Computed properties of TaWB (Cmcm)

TaWB was modelled from NbWB (Cmcm) by replacing Nb by Ta.

How was it computed?
Structure relaxed by r2SCAN in our DFT code. Relaxed separately: the hybrid HSE06 (our DFT code).

Computing times, on virtual CPUs of a shared AMD EPYC server
Method | k-points | One run
r2SCAN (our DFT code) | 11×11×11 | 55 s on 1 CPU
TM (VASP) | 11×11×11 | not given
r2SCAN+SOC (our DFT code) | 11×11×11 | 99 s on 8 CPUs
HSE06 (our DFT code) | 9×9×9 | 37 s on 6 CPUs
One run is the wall time to compute the 6-atom cell from scratch, at fixed geometry with those k-points, plus any analysis of its bands, orbitals and charges, which differs between methods.

The plasma energy is the unscreened one, from the bands' slopes on the Fermi surface, which was sampled on a fine grid of its own, and not on the k-mesh. It is not the plasmon's energy, which is shifted by transitions between bands. Among metals that have been measured, Drude fits to optical data mostly come within 10% of such values for simple and noble metals. They are up to about 40% lower for transition metals and their compounds, and lower still for strongly correlated ones. The mean over directions is a root mean square. Spin-orbit coupling can matter with Ta and W: in tests on metals with 5d elements, it lowered the plasma energy by 5% typically and 17% at most. The resistivity is only the part that phonons cause in a perfect, ordered crystal, by the Boltzmann equation with harmonic phonons and no thermal expansion. In tests, half of 74 compounds measured 1.1 to 2 times r2SCAN's value, or 1.2 to 2.1 times PBEsol's, in part from their defects. A quarter measured more, carbides often several times as much, and a few about a third less than was computed. Spin-orbit coupling is left out, and can matter with Ta or W: in tests with Ta, W, Re, Ir and Pt, leaving it out put the resistivity 4 to 36% low. The mean over directions is the inverse of the mean conductivity, and is near a polycrystal's value. HSE06 tends to make a metal's bands too wide and its moments too large, so a GGA is often nearer to measurement.

Where are the atoms?
{"space_group": "Cmcm (No. 63)", "abc_angstrom": [3.252, 14.914, 3.17], "angles": [90, 90, 90], "sites": [["B", "4c", 0, 0.5351, 0.25], ["Ta", "4c", 0, 0.0859, 0.75], ["W", "4c", 0, 0.7003, 0.25]]}

What does the calculation predict?
Method | Formation energy (eV/atom) | Volume per atom (Å³) | Resistivity from phonons at 300 K (mean over directions), in μΩ cm | Drude plasma energy (mean over directions), in eV
r2SCAN | −0.587 | 12.81 | 13.2 | 4.66
HSE06 | −0.634 | 12.75 | n/a | n/a

It has no band gap in r2SCAN, and the states at the Fermi level are mainly W d and Ta d. It has none in HSE06 either.

What is known of its stability?
At 0 K, r2SCAN finds no imaginary vibration in a supercell of 384 atoms.